Gd6Ti2B5 (R-3m)

The starting structure is that of Ti8C5 (R-3m), with the Ti on one of its sites replaced by Gd, and C replaced by B.

VASP relaxed the atoms and the lattice in PBE+U, with PBE PAW potentials (B, Ti_pv, Gd), a 520 eV cutoff, Gaussian smearing of 0.1 eV, U = 6 eV on Gd f and 5×5×5 k-points along the computed cell's own vectors. The spins are collinear and spin–orbit coupling is left out, so no moment has an orbital part. An atom's moment is the part within a sphere round it, so the atoms' moments needn't add up to the cell's. In a test, a search of spin orders like the one below ended with antiparallel spins for three in four known antiferromagnets, and with parallel ones for seven in eight ferromagnets.

Computing times, on virtual CPUs of a shared Intel Xeon server
Method | k-points | Work | Runs | Total CPU time
PBE+U (VASP) | 5×5×5 | 1 cell of 13 atoms, relaxed | 8 | 66 h
A total includes any relaxation, mostly from another method's geometry, and further runs for band edges, spin states, other properties or references, whose cells and meshes can differ.

The PBE+U formation energy is against the pure elements, each relaxed by the same method, and has no fitted corrections. In a test on known compounds, such values lay typically 0.05 eV per atom from measured enthalpies, and over 0.18 in one case of ten.

The crystal is trigonal, R-3m (No. 166, hexagonal axes), with a = 7.328 Å, c = 18.403 Å. These and the sites are of the conventional cell, and the computed one has 13 atoms.

Element | Site | Position | Spin moment in PBE+U (μB)
B | 9d | 0, 1/2, 1/2 | −0.02
B | 3b | 0, 0, 1/2 | 0.00
B | 3a | 0, 0, 0 | 0.05
Ti | 6c | 0, 0, 0.2127 | 0.21
Gd | 18h | 0.1685, 0.3370, 0.0816 | 7.00

Net spin moment of the 13-atom cell: PBE+U gives 46.51 μB
Formation energy: PBE+U gives 0.138 eV/atom
Volume: PBE+U gives 21.95 Å³ per atom

In PBE+U the state given has parallel spins, and no gap or one of under 0.1 eV. Its spins started with sizes of 7 μB on Gd. The crystal was first relaxed from a start with parallel spins, and two other patterns of signs were then tried at that geometry. The first state is the one given. The nearest other had antiparallel spins that cancel, and lay 11 meV per atom of Gd above it. An order that wasn't tried may lie lower. The relaxation kept the symmetry of the atoms and their starting spins. Any distortions of under 0.02 Å were then averaged out.

As the formation energy is positive, the crystal is unstable against its elements in this method.